Relaxed structures: CaPtAs

Films of CaPtAs with (11-20) faces were cut to different thicknesses. Each has the bulk's composition, and bare surfaces. Indices refer to the conventional cell of the ordered crystal (P-6m2). The in-plane lattice was held at the bulk's, and all atoms relaxed.

CaPtAs (P-6m2), relaxed in r2SCAN (VASP):
{"group": "P-6m2", "cell": {"a": 4.226, "c": 4.148}, "sites": [["As", "1f", "2/3", "1/3", 0.5], ["Ca", "1a", 0, 0, 0], ["Pt", "1d", "1/3", "2/3", 0.5]]}

CaPtAs (P-6m2), relaxed in PBEsol (GPAW):
{"group": "P-6m2", "cell": {"a": 4.226, "c": 4.045}, "sites": [["As", "1f", "2/3", "1/3", 0.5], ["Ca", "1a", 0, 0, 0], ["Pt", "1d", "1/3", "2/3", 0.5]]}

The (11-20) surface of CaPtAs (P-6m2), 4.2 Å film, relaxed in r2SCAN (VASP):
6
Lattice="4.1485 0 0 0 7.319 0 0 0 15.1096" pbc="T T F"
As 2.074 6.647 6.011
Ca 0 3.106 6.719
Pt 2.074 1.225 7.472
Pt 2.074 4.884 7.638
Ca 0 6.766 8.391
As 2.074 2.988 9.099

The (11-20) surface of CaPtAs (P-6m2), 4.2 Å film, relaxed in PBEsol (GPAW):
6
Lattice="4.0454 0 0 0 7.3193 0 0 0 15.1096" pbc="T T F"
As 2.023 6.616 6.004
Ca 0 3.137 6.703
Pt 2.023 1.226 7.429
Pt 2.023 4.886 7.68
Ca 0 6.796 8.407
As 2.023 2.956 9.106

The (11-20) surface of CaPtAs (P-6m2), 6.3 Å film, relaxed in r2SCAN (VASP):
9
Lattice="4.1485 0 0 0 7.319 0 0 0 17.2193" pbc="T T F"
As 2.074 6.028 6.356
Ca 0 3.624 6.575
Pt 2.074 1.108 6.79
Ca 0 0.013 8.61
As 2.074 2.648 8.61
Pt 2.074 5.095 8.61
Pt 2.074 1.108 10.429
Ca 0 3.624 10.644
As 2.074 6.028 10.863

The (11-20) surface of CaPtAs (P-6m2), 6.3 Å film, relaxed in PBEsol (GPAW):
9
Lattice="4.0454 0 0 0 7.3193 0 0 0 17.2193" pbc="T T F"
As 2.023 6.035 6.354
Ca 0 3.605 6.578
Pt 2.023 1.113 6.777
Ca 0 0.025 8.61
As 2.023 2.649 8.61
Pt 2.023 5.097 8.61
Pt 2.023 1.113 10.442
Ca 0 3.605 10.641
As 2.023 6.035 10.866

The (11-20) surface of CaPtAs (P-6m2), 8.4 Å film, relaxed in r2SCAN (VASP):
12
Lattice="4.1485 0 0 0 7.319 0 0 0 19.3289" pbc="T T F"
As 2.074 6.043 6.235
Ca 0 3.577 6.679
Pt 2.074 1.053 6.828
Pt 2.074 5.043 8.454
Ca 0 0.042 8.599
As 2.074 2.54 8.698
As 2.074 6.199 10.631
Ca 0 3.702 10.73
Pt 2.074 1.383 10.875
Pt 2.074 4.712 12.501
Ca 0 7.236 12.649
As 2.074 2.384 13.094

The (11-20) surface of CaPtAs (P-6m2), 8.4 Å film, relaxed in PBEsol (GPAW):
12
Lattice="4.0454 0 0 0 7.3193 0 0 0 19.3289" pbc="T T F"
As 2.023 6.037 6.239
Ca 0 3.568 6.676
Pt 2.023 1.051 6.819
Pt 2.023 5.044 8.47
Ca 0 0.054 8.615
As 2.023 2.544 8.69
As 2.023 6.204 10.639
Ca 0 3.714 10.714
Pt 2.023 1.384 10.859
Pt 2.023 4.711 12.51
Ca 0 7.228 12.653
As 2.023 2.377 13.09

The (11-20) surface of CaPtAs (P-6m2), 10.5 Å film, relaxed in r2SCAN (VASP):
15
Lattice="4.1485 0 0 0 7.319 0 0 0 21.4385" pbc="T T F"
As 2.074 6.078 6.242
Ca 0 3.536 6.662
Pt 2.074 1.095 6.879
Pt 2.074 5.032 8.413
Ca 0 7.316 8.619
As 2.074 2.594 8.747
Pt 2.074 1.142 10.719
Ca 0 3.736 10.719
As 2.074 6.033 10.719
As 2.074 2.594 12.691
Ca 0 7.316 12.82
Pt 2.074 5.032 13.025
Pt 2.074 1.095 14.56
Ca 0 3.536 14.776
As 2.074 6.078 15.197

The (11-20) surface of CaPtAs (P-6m2), 10.5 Å film, relaxed in PBEsol (GPAW):
15
Lattice="4.0454 0 0 0 7.3193 0 0 0 21.4385" pbc="T T F"
As 2.023 6.08 6.25
Ca 0 3.532 6.663
Pt 2.023 1.103 6.859
Pt 2.023 5.025 8.426
Ca 0 0.002 8.624
As 2.023 2.586 8.744
Pt 2.023 1.149 10.719
Ca 0 3.732 10.719
As 2.023 6.038 10.719
As 2.023 2.586 12.695
Ca 0 0.002 12.815
Pt 2.023 5.025 13.012
Pt 2.023 1.103 14.58
Ca 0 3.532 14.776
As 2.023 6.08 15.188
